Relaxed structures: Sn2Si5C4Ge3

One point defect at a time was put into Sn2Si5C4Ge3: C vacancy (site 4 of 4); Si vacancy (site 2 of 5). The perfect cell has 28 atoms. Its lattice was held, and the atoms relaxed.

Sn2Si5C4Ge3 (P1), relaxed in r2SCAN (our DFT code):
28
Lattice="5.9265 1.7448 -0.0053 0 6.9792 0 -1.0869 -3.4896 10.7713" pbc="T T T"
Ge 5.81 1.745 0.208
Ge 5.81 5.234 0.208
Si 3.532 1.744 0.807
Si 3.532 5.234 0.807
C 3.145 3.489 1.729
C 3.145 6.979 1.729
Si 1.236 0 2.198
Si 1.236 3.489 2.198
C 0.59 1.745 3.073
C 0.59 5.234 3.073
Si 4.507 3.49 3.173
Si 4.507 6.979 3.173
Ge 3.741 1.745 4.449
Ge 3.741 5.235 4.449
Si 1.415 1.745 4.826
Si 1.415 5.234 4.826
C 1.16 0 5.795
C 1.16 3.489 5.795
Sn 5.048 1.745 6.619
Sn 5.048 5.235 6.619
Sn 2.302 0 7.714
Sn 2.302 3.49 7.714
C 4.473 0.001 7.769
C 4.473 3.49 7.769
Ge 1.498 -1.744 9.409
Ge 1.498 1.745 9.409
Si -0.802 -1.745 9.511
Si -0.802 1.745 9.511

Sn2Si5C4Ge3 (P1), relaxed in PBEsol (our DFT code):
28
Lattice="5.9138 1.7176 -0.0054 0 6.8702 0 -1.0847 -3.4351 10.8421" pbc="T T T"
Ge 5.802 1.718 0.235
Ge 5.802 5.153 0.235
Si 3.527 1.72 0.857
Si 3.527 5.155 0.857
C 3.143 3.437 1.759
C 3.143 6.872 1.759
Si 1.248 0 2.229
Si 1.248 3.436 2.229
C 0.604 1.717 3.086
C 0.604 5.153 3.086
Si 4.526 3.436 3.178
Si 4.526 6.871 3.178
Ge 3.729 1.718 4.476
Ge 3.729 5.153 4.476
Si 1.401 1.717 4.847
Si 1.401 5.152 4.847
C 1.145 -0.001 5.811
C 1.145 3.434 5.811
Sn 5.032 1.716 6.647
Sn 5.032 5.151 6.647
Sn 2.302 0 7.703
Sn 2.302 3.435 7.703
C 4.461 -0.001 7.817
C 4.461 3.434 7.817
Ge 1.483 -1.718 9.514
Ge 1.483 1.717 9.514
Si -0.826 -1.718 9.564
Si -0.826 1.718 9.564

Sn2Si5C4Ge3 (P1), relaxed in LDA (CP2K):
28
Lattice="5.8512 1.7164 -0.0068 0 6.8655 0 -1.0759 -3.4328 10.6556" pbc="T T T"
Ge 5.742 1.716 0.207
Ge 5.742 5.149 0.207
Si 3.49 1.716 0.809
Si 3.49 5.149 0.809
C 3.109 3.432 1.714
C 3.109 6.865 1.714
Si 1.225 -0.001 2.185
Si 1.225 3.432 2.185
C 0.586 1.716 3.041
C 0.586 5.149 3.041
Si 4.459 3.433 3.134
Si 4.459 6.866 3.134
Ge 3.695 1.717 4.407
Ge 3.695 5.15 4.407
Si 1.391 1.716 4.783
Si 1.391 5.149 4.783
C 1.133 -0.001 5.742
C 1.133 3.432 5.742
Sn 4.976 1.716 6.539
Sn 4.976 5.149 6.539
Sn 2.275 0.001 7.614
Sn 2.275 3.434 7.614
C 4.408 0 7.665
C 4.408 3.433 7.665
Ge 1.476 -1.714 9.31
Ge 1.476 1.718 9.31
Si -0.804 -1.717 9.397
Si -0.804 1.716 9.397

A neutral C vacancy (site 4 of 4) in Sn2Si5C4Ge3 (P1), 28-atom cell, relaxed in r2SCAN (our DFT code):
27
Lattice="5.9265 1.7448 -0.0053 0 6.9792 0 -1.0869 -3.4896 10.7713" pbc="T T T"
Ge 5.765 1.9 0.135
Ge 5.811 5.091 0.155
Si 3.487 1.754 0.831
Si 3.535 5.223 0.845
C 3.127 3.482 1.788
C 3.136 6.986 1.758
Si 1.217 0.016 2.196
Si 1.223 3.476 2.209
C 0.605 1.743 3.091
C 0.591 5.236 3.061
Si 4.528 3.477 3.236
Si 4.52 6.984 3.195
Ge 3.803 1.722 4.536
Ge 3.791 5.245 4.506
Si 1.455 1.736 4.841
Si 1.447 5.24 4.827
C 1.199 0.016 5.782
C 1.211 3.468 5.776
Sn 5.124 5.319 6.726
Sn 5.14 1.66 6.762
Sn 2.423 -0.039 7.738
Sn 2.336 3.522 7.713
C 4.492 3.492 7.781
Si 4.91 -0.001 8.884
Ge 1.288 -1.72 9.437
Ge 1.454 1.73 9.447
Si -0.852 1.757 9.534

A neutral C vacancy (site 4 of 4) in Sn2Si5C4Ge3 (P1), 28-atom cell, relaxed in PBEsol (our DFT code):
27
Lattice="5.9138 1.7176 -0.0054 0 6.8702 0 -1.0847 -3.4351 10.8421" pbc="T T T"
Ge 5.787 1.884 0.191
Ge 5.816 4.99 0.197
Si 3.492 1.727 0.844
Si 3.53 5.138 0.86
C 3.121 3.428 1.798
C 3.135 6.873 1.772
Si 1.231 0.005 2.23
Si 1.232 3.429 2.235
C 0.607 1.72 3.095
C 0.606 5.149 3.077
Si 4.54 3.418 3.184
Si 4.541 6.877 3.165
Ge 3.777 1.705 4.588
Ge 3.777 5.152 4.557
Si 1.41 1.711 4.86
Si 1.416 5.159 4.851
C 1.154 0.014 5.767
C 1.201 3.42 5.801
Sn 5.122 1.601 6.827
Sn 5.114 5.27 6.789
Sn 2.454 -0.041 7.676
C 4.482 3.442 7.846
Sn 2.319 3.475 7.755
Si 4.858 -0.004 9.038
Ge 1.281 -1.63 9.506
Ge 1.461 1.647 9.508
Si -0.862 1.729 9.606

A neutral C vacancy (site 4 of 4) in Sn2Si5C4Ge3 (P1), 28-atom cell, relaxed in LDA (CP2K):
27
Lattice="5.8512 1.7164 -0.0068 0 6.8655 0 -1.0759 -3.4328 10.6556" pbc="T T T"
Ge 5.699 1.909 0.139
Ge 5.746 4.969 0.156
Si 3.446 1.728 0.831
Si 3.496 5.138 0.843
C 3.097 6.872 1.739
C 3.085 3.427 1.771
Si 1.204 0.012 2.184
Si 1.208 3.422 2.197
C 0.591 5.151 3.035
C 0.6 1.714 3.062
Si 4.475 6.872 3.146
Si 4.478 3.418 3.187
Ge 3.755 1.692 4.494
Ge 3.743 5.162 4.464
Si 1.433 1.708 4.797
Si 1.423 5.154 4.787
C 1.183 0.017 5.73
C 1.193 3.411 5.724
Sn 5.061 5.21 6.639
Sn 5.076 1.653 6.676
Sn 2.307 3.467 7.628
Sn 2.375 -0.037 7.661
C 4.425 3.433 7.695
Si 4.84 -0.009 8.69
Ge 1.252 -1.694 9.338
Ge 1.427 1.71 9.349
Si -0.861 1.73 9.442

A neutral Si vacancy (site 2 of 5) in Sn2Si5C4Ge3 (P1), 28-atom cell, relaxed in r2SCAN (our DFT code):
27
Lattice="5.9265 1.7448 -0.0053 0 6.9792 0 -1.0869 -3.4896 10.7713" pbc="T T T"
Ge 5.74 1.731 0.176
Ge 5.881 5.249 0.234
Si 3.34 1.756 0.657
Si 3.561 5.227 0.774
C 3.162 3.499 1.713
C 3.135 6.971 1.685
Si 1.223 -0.023 2.193
Si 1.268 3.519 2.221
C 0.636 1.743 3.074
C 0.622 5.242 3.087
Si 4.534 6.993 3.127
Si 4.557 3.478 3.151
Ge 3.813 5.243 4.434
Ge 3.826 1.736 4.459
Si 1.507 1.737 4.836
Si 1.482 5.251 4.82
C 1.284 0.011 5.811
C 1.288 3.493 5.768
Sn 5.165 1.724 6.643
Sn 5.201 5.234 6.605
C 4.559 3.488 7.743
Sn 2.382 3.769 7.733
Sn 2.494 -0.258 7.785
C 4.786 -0.023 7.859
Ge 1.622 1.748 9.321
Si -0.704 1.743 9.47
Ge -0.228 -1.764 9.679

A neutral Si vacancy (site 2 of 5) in Sn2Si5C4Ge3 (P1), 28-atom cell, relaxed in PBEsol (our DFT code):
27
Lattice="5.9138 1.7176 -0.0054 0 6.8702 0 -1.0847 -3.4351 10.8421" pbc="T T T"
Ge 5.751 1.746 0.2
Ge 5.88 5.124 0.244
Si 3.345 1.739 0.647
Si 3.554 5.143 0.795
C 3.161 3.443 1.733
C 3.147 6.867 1.699
Si 1.25 -0.017 2.212
Si 1.28 3.459 2.245
C 0.647 1.716 3.092
Si 4.571 3.419 3.122
C 0.637 5.163 3.105
Si 4.558 6.89 3.092
Ge 3.798 1.705 4.506
Ge 3.794 5.165 4.481
Si 1.47 1.71 4.872
Si 1.453 5.173 4.86
C 1.259 0.014 5.848
C 1.27 3.437 5.802
Sn 5.139 1.694 6.698
Sn 5.177 5.15 6.66
Sn 2.468 -0.25 7.828
C 4.523 3.432 7.81
Sn 2.346 3.706 7.783
C 4.747 -0.027 7.923
Ge 1.599 1.714 9.402
Si -0.731 1.717 9.542
Ge -0.124 -1.742 9.68

A neutral Si vacancy (site 2 of 5) in Sn2Si5C4Ge3 (P1), 28-atom cell, relaxed in LDA (CP2K):
27
Lattice="5.8512 1.7164 -0.0068 0 6.8655 0 -1.0759 -3.4328 10.6556" pbc="T T T"
Ge 5.667 1.72 0.173
Ge 5.808 5.148 0.229
Si 3.288 1.73 0.633
Si 3.51 5.143 0.766
C 3.12 3.439 1.692
C 3.098 6.863 1.66
Si 1.214 -0.017 2.175
Si 1.254 3.459 2.206
C 0.632 1.715 3.045
Si 4.504 3.417 3.102
C 0.617 5.159 3.054
Si 4.484 6.884 3.074
Ge 3.778 1.705 4.421
Ge 3.766 5.16 4.39
Si 1.482 1.708 4.8
Si 1.457 5.168 4.779
C 1.261 3.438 5.719
C 1.257 0.009 5.766
Sn 5.129 5.148 6.531
Sn 5.091 1.693 6.573
C 4.494 3.431 7.647
Sn 2.351 3.707 7.647
Sn 2.46 -0.26 7.708
C 4.72 -0.027 7.763
Ge 1.597 1.719 9.218
Si -0.705 1.716 9.367
Ge -0.203 -1.737 9.556
